Computed properties of Rh2Cu3 (I4/mmm)

Rh2Cu3 was modelled from Rh2Ni3 (I4/mmm) by replacing Ni by Cu.

The DFT code relaxed the cell in r2SCAN, with the DFT code's soft PAW datasets, plane waves to 500 eV, Gaussian smearing of 0.1 eV. A copy was also relaxed with the hybrid HSE06, PBEsol and the machine-learned potential PET-OMat-S.

Computing times, on virtual CPUs of a shared AMD EPYC server
Method | k-points | One run
r2SCAN | 14×14×14 | 2.5 min on 1 CPU
PBEsol | 14×14×14 | 91 s on 1 CPU
r2SCAN+rVV10 | 14×14×14 | 1.7 min on 1 CPU
HSE06 | 11×11×11 | 59 s on 16 CPUs
PET-OMat-S | n/a | under 1 s on 1 CPU
PBEsol+DMFT (w2dynamics) | 14×14×14 | not given
One run is the wall time to compute the 5-atom cell from scratch, at fixed geometry with those k-points, plus any analysis of its bands, orbitals and charges, which differs between methods. DMFT's k-points and times are for primitive cells, which can have fewer atoms, and one run covers its bands and all the iterations of its loop.

r2SCAN tends to overstate a metal's moments. HSE06 tends to make a metal's bands too wide and its moments too large, so a GGA is often nearer to measurement. The density of states is a broadened average over interpolated bands, and can be 20% or more from the value at the Fermi level itself. The spins were started parallel, and another order may lie lower.

data_Rh2Cu3
_symmetry_space_group_name_H-M 'I4/mmm'
_symmetry_Int_Tables_number 139
_cell_length_a 2.647
_cell_length_b 2.647
_cell_length_c 17.939
_cell_angle_alpha 90
_cell_angle_beta 90
_cell_angle_gamma 90
loop_
_atom_site_label
_atom_site_fract_x
_atom_site_fract_y
_atom_site_fract_z
Cu1 0 0 0
Cu2 0 0 0.2036
Rh1 0 0 0.3978

At 0 K, r2SCAN finds no imaginary vibration at the zone centre. In r2SCAN it is unstable against its elements.

Property | r2SCAN | HSE06 | PBEsol | PET-OMat-S
Formation energy (eV/atom) | 0.088 | n/a | 0.117 | 0.098
Spin moment per atom (μB) | 0.34 | 0.46 | 0.15 | n/a
Volume per atom (Å³) | 12.57 | n/a | 12.35 | 12.86
Bulk modulus (GPa) | n/a | n/a | 207 | 172
Density of states at E_F (states/eV per atom) | 0.86 | 0.49 | 1.27 | n/a
Shear modulus (GPa) | n/a | n/a | 65 | 60

It has no band gap in r2SCAN, and the states at the Fermi level are mainly Rh d. It has none in HSE06 either. With 18×18×18 k-points in place of 14×14×14, r2SCAN gives a spin moment per atom of 0.31 μB. Dynamical mean-field theory (PBEsol+DMFT in w2dynamics; U = 9.4 eV and J = 0.98 eV on Cu d; U = 4.5 eV and J = 0.67 eV on Rh d) describes the paramagnet at 600 K. Such results depend on U and J. The paramagnet is a Fermi liquid. It has a mass enhancement of 1.3 and no large unscreened d moment.